Computed properties of Pb4Mg2Ge2SeS7 (Fmm2)

Pb4Mg2Ge2SeS7 was built from Pb2CdSnS4 (Pmm2; itself made from PbS by substitution) by replacing Cd by Mg, then replacing Sn by Ge, then replacing 12.5% of the S by Se in an ordered pattern.

The geometry is from HSE06 (VASP, 500 eV cutoff) under symmetry constraints. Values from r2SCAN (VASP) follow a separate relaxation.

Computing times, on virtual CPUs of a shared Intel Xeon server
Method | k-points | One run
HSE06 (VASP) | 2×2×2 | 7.8 min on 8 CPUs
r2SCAN (VASP) | 4×4×4 | 4 min on 4 CPUs
LMBJ (VASP) | 4×4×4 | 7.3 min on 2 CPUs
MN15 (VASP) | 2×2×2 | 6.4 min on 12 CPUs
One run is the wall time to compute the 16-atom cell from scratch, at fixed geometry with those k-points, plus any analysis of its bands, orbitals and charges, which differs between methods. Semilocal runs correct the energies, forces and stresses of HSE06 (VASP) for a coarse k-mesh, and a single run's time leaves them out.

A machine-learned potential finds that this structure, once disturbed, distorts and gains at least 9 meV per atom. Spin-orbit coupling is left out of the properties listed below, though the crystal holds Pb. The formation energy's elemental references include the S8 molecule. The HSE06 k-mesh is coarse, which can put its gap about 0.1 eV off.

The crystal is orthorhombic (Fmm2). Its primitive cell in extended XYZ format, in Å:
16
Lattice="-3.9428 5.7366 0 -3.9428 -5.7366 0 3.9428 0 8.1508" pbc="T T T"
Se -5.914 0 3.241
S -1.971 0 3.289
S -3.943 -2.868 1.351
S -3.943 2.868 1.351
S 1.971 0 6.996
S -1.971 0 7.064
S 0 2.868 4.893
S 0 -2.868 4.893
Mg -1.971 -2.818 3.071
Mg -1.971 2.818 3.071
Ge -0.047 0 4.981
Ge -3.895 0 4.981
Pb -0.019 0 0.972
Pb -3.924 0 0.972
Pb -1.971 -2.883 7.04
Pb -1.971 2.883 7.04

Band gap (eV): HSE06 gives 0.63, r2SCAN gives 0.40
Formation energy (eV/atom): HSE06 gives −0.633, r2SCAN gives −0.726
Volume per atom (Å³): HSE06 gives 23.05, r2SCAN gives 23.17
Harmonic-mean electron mass (m_e): r2SCAN gives 0.193

In HSE06 the valence edge is mainly S p and Ge s; the conduction edge is mainly Pb p, Ge p and S s. MN15 typically makes a semiconductor's gap 1.1 eV too wide. The hybrid MN15 in the program VASP disagrees on the band gap, giving 1.94 eV. PBEsol in the program VASP disagrees on the band gap, giving 0.00 eV.

At 0 K, the machine-learned potential PET-OMat-S finds it unstable, with imaginary vibration at the zone centre (down to 130i cm⁻¹).